Relaxed structures: Cr3Se4

In a sheet of Cr3Se4, every Se atom was replaced by S or Te. Each began in the structure of Cr3Se4, and the atoms and the in-plane lattice relaxed within its symmetry.

A sheet of Cr3S4, spin-polarized, relaxed in PBEsol (Quantum ESPRESSO):
7
Lattice="-1.6939 -2.934 0 3.3879 0 0 0 0 21.5266" pbc="T T F"
S 0 0 6.526
Cr 0 -1.956 7.732
S 1.694 -0.978 9.327
Cr 0 0 10.763
S 0 -1.956 12.2
Cr 1.694 -0.978 13.795
S 0 0 15

A sheet of Cr3Te4, spin-polarized, relaxed in PBEsol (Quantum ESPRESSO):
7
Lattice="-1.9214 -3.328 0 3.8428 0 0 0 0 22.6301" pbc="T T F"
Te 0 0 6.395
Cr 0 -2.219 7.854
Te 1.921 -1.109 9.618
Cr 0 0 11.315
Te 0 -2.219 13.012
Cr 1.921 -1.109 14.776
Te 0 0 16.235

A sheet of Cr3S4, held on the lattice of Cr3Se4, spin-polarized, relaxed in PBEsol (Quantum ESPRESSO):
7
Lattice="-1.7951 -3.1092 0 3.5902 0 0 0 0 24.0156" pbc="T T F"
S 0 0 7.982
Cr 0 -2.073 9.062
S 1.795 -1.036 10.634
Cr 0 0 12.008
S 0 -2.073 13.382
Cr 1.795 -1.036 14.954
S 0 0 16.034
